Relaxed structures: NiZnAs2Te2

Films of NiZnAs2Te2 with (100) faces were cut to different thicknesses. Each has the bulk's composition, and bare surfaces. Indices refer to the conventional cell of the ordered crystal (Pmn21). The in-plane lattice was held at the bulk's, and all atoms relaxed.

NiZnAs2Te2 (Pmn21), relaxed in PBE (CP2K):
{"group": "Pmn2_1", "cell": {"a": 4.405, "b": 12.691, "c": 5.656}, "sites": [["As", "2a", 0, 0.2881, 0.1278], ["As", "2a", 0, 0.7479, 0.3989], ["Ni", "2a", 0, 0.4229, 0.3847], ["Te", "2a", 0, 0.0908, 0.356], ["Te", "2a", 0, 0.5779, 0.1042], ["Zn", "2a", 0, 0.9014, 0.1284]]}

The (100) surface of NiZnAs2Te2 (Pmn21), 4.3 Å film, relaxed in PBEsol (VASP):
12
Lattice="12.4212 0 0 0 5.4186 0 0 0 15.1689" pbc="T T F"
Te 7.472 0.509 6.142
As 9.455 2.253 6.231
Te 1.36 1.855 6.333
As 3.776 0.64 6.921
Zn 11.391 1.135 7.239
Ni 5.679 1.735 7.305
Zn 1.031 3.845 7.93
Ni 6.742 4.444 7.864
As 8.645 3.349 8.248
Te 11.061 4.564 8.835
As 2.967 4.963 8.938
Te 4.949 3.219 9.027

The (100) surface of NiZnAs2Te2 (Pmn21), 4.3 Å film, relaxed in PBE (CP2K):
12
Lattice="12.6916 0 0 0 5.6568 0 0 0 15.1689" pbc="T T F"
Te 7.619 0.544 6.171
Te 1.324 1.96 6.309
As 9.616 2.35 6.263
As 3.768 0.686 6.849
Zn 11.586 1.154 7.212
Ni 5.7 1.792 7.238
Ni 6.992 4.62 7.931
Zn 1.106 3.982 7.957
As 8.923 3.514 8.32
Te 11.367 4.788 8.86
As 3.075 5.178 8.906
Te 5.073 3.372 8.998

The (100) surface of NiZnAs2Te2 (Pmn21), 6.5 Å film, relaxed in PBEsol (VASP):
18
Lattice="12.4212 0 0 0 5.4186 0 0 0 17.3379" pbc="T T F"
Te 1.256 2.081 6.321
Te 7.461 0.539 6.375
As 9.232 2.49 6.468
As 3.415 0.458 6.557
Zn 11.259 1.275 6.985
Ni 5.372 1.19 7.475
Zn 1.074 3.134 8.669
Te 5.235 3.345 8.669
As 8.766 3.6 8.669
As 2.912 4.735 8.669
Te 11.268 4.667 8.669
Ni 6.978 5.091 8.669
Ni 5.372 1.19 9.863
Zn 11.259 1.275 10.353
As 3.415 0.458 10.781
As 9.232 2.49 10.87
Te 7.461 0.539 10.963
Te 1.256 2.081 11.017

The (100) surface of NiZnAs2Te2 (Pmn21), 6.5 Å film, relaxed in PBE (CP2K):
18
Lattice="12.6916 0 0 0 5.6568 0 0 0 17.3379" pbc="T T F"
Te 1.271 2.137 6.309
Te 7.632 0.609 6.354
As 9.438 2.583 6.448
As 3.485 0.493 6.567
Zn 11.482 1.305 6.952
Ni 5.484 1.257 7.478
Zn 1.118 3.287 8.669
Te 5.356 3.504 8.669
As 8.988 3.755 8.669
As 2.991 4.923 8.669
Te 11.52 4.888 8.669
Ni 7.114 5.301 8.669
Ni 5.484 1.257 9.859
Zn 11.482 1.305 10.385
As 3.485 0.493 10.771
As 9.438 2.583 10.889
Te 7.632 0.609 10.984
Te 1.271 2.137 11.029
